Ba2Mg2Sb3 (C2/m)

The starting structure is a calculated one from the Alexandria database (agm005554963).

How was it computed?
The geometry is from HSE06 (VASP, 520 eV cutoff) under symmetry constraints. Single-point runs followed with GLLB-SC (GPAW). Values from r2SCAN (VASP) and the machine-learned potential PET-OMat-S follow a separate relaxation.

Computing times, on virtual CPUs of a shared Intel Xeon server
Method | k-points | One run
HSE06 (VASP) | 3×3×3 | not given
r2SCAN (VASP) | 5×5×5 | not given
GLLB-SC (GPAW) | 5×5×5 | 9.3 min on 8 CPUs
rMS-RPBEl (VASP) | 5×5×5 | not given
HSE12s (VASP) | 3×3×3 | not given
PET-OMat-S | n/a | under 1 s on 1 CPU
One run is the wall time to compute the 14-atom cell from scratch, at fixed geometry with those k-points, plus any analysis of its bands, orbitals and charges, which differs between methods. Semilocal runs correct the energies, forces and stresses of HSE06 (VASP) for a coarse k-mesh, and a single run's time leaves them out.

Spin-orbit coupling is left out of the properties listed below, though the crystal holds Sb. The HSE06 k-mesh is coarse, which can put its gap about 0.1 eV off.

Where are the atoms?
data_Ba2Mg2Sb3
_symmetry_space_group_name_H-M 'C2/m'
_symmetry_Int_Tables_number 12
_cell_length_a 18.22
_cell_length_b 4.829
_cell_length_c 13.503
_cell_angle_alpha 90
_cell_angle_beta 126.11
_cell_angle_gamma 90
loop_
_atom_site_label
_atom_site_fract_x
_atom_site_fract_y
_atom_site_fract_z
Mg1 0.0854 0 0.1523
Mg2 0.464 0 0.1851
Sb1 0.8891 0 0.0407
Sb2 0.6533 0 0.3004
Sb3 0.4254 0 0.3732
Ba1 0.108 0 0.4544
Ba2 0.7669 0 0.1651

What does the calculation predict?
Property | Method and value
Band gap (eV) | HSE06 gives 0.75, r2SCAN gives 0.49, GLLB-SC gives 0.88
Formation energy (eV/atom) | HSE06 gives −0.989, r2SCAN gives −1.030, PET-OMat-S gives −0.819
Volume per atom (Å³) | HSE06 gives 34.28, r2SCAN gives 34.57, PET-OMat-S gives 35.09
Bulk modulus (GPa) | PET-OMat-S gives 32
Harmonic-mean hole mass (m_e) | r2SCAN gives 0.44

PBEsol in the program VASP disagrees on the band gap, giving 0.23 eV.

What is known of its stability?
At 0 K, PET-OMat-S finds no imaginary vibration in a supercell of 28 atoms.